Crystal record: In3BiTe2 (I4/mmm)

The starting structure is a calculated one from the Alexandria database (agm003285129).

VASP relaxed the cell in r2SCAN, with PBE PAW potentials (In_d, Te, Bi_d), a 450 eV cutoff, Gaussian smearing of 0.1 eV. A copy was also relaxed with PBEsol (GPAW), the machine-learned potential MACE-MPA-0 and LAK (VASP).

Computing times, on virtual CPUs of a shared Intel Xeon server
Method | k-points | One run
r2SCAN (VASP) | 9×9×9 | not given
r2SCAN (GPAW) | 9×9×9 | 17 min on 8 CPUs
PBEsol (GPAW) | 9×9×9 | 5.1 min on 8 CPUs
LAK (VASP) | 9×9×9 | not given
HSE06 (VASP) | 8×8×8 | not given
MACE-MPA-0 | n/a | under 1 s on 1 CPU
One run is the wall time to compute the 6-atom cell from scratch, at fixed geometry with those k-points, plus any analysis of its bands, orbitals and charges, which differs between methods. HSE06 (VASP) takes its exact exchange from every second k-point along each axis.

The density of states is a broadened average over interpolated bands, and can be 20% or more from the value at the Fermi level itself.

{"space_group": "I4/mmm (No. 139)", "abc_angstrom": [4.425, 4.425, 18.64], "angles": [90, 90, 90], "sites": [["In", "2b", 0, 0, 0.5], ["In", "4e", 0, 0, 0.1668], ["Te", "4e", 0, 0, 0.3294], ["Bi", "2a", 0, 0, 0]]}

Method | Formation energy (eV/atom) | Volume per atom (Å³) | Bulk modulus (GPa) | Density of states at E_F (states/eV per atom)
r2SCAN | −0.277 | 30.41 | n/a | 0.37
PBEsol | −0.190 | 29.16 | n/a | 0.38
MACE-MPA-0 | −0.207 | 31.08 | 38 | n/a
LAK | −0.246 | 33.24 | n/a | 0.40

It has no band gap in r2SCAN, and the states at the Fermi level are mainly In s, Bi p and Te p. It has none in HSE06 either.

At 0 K, MACE-MPA-0 finds a vibration that is very soft or unstable.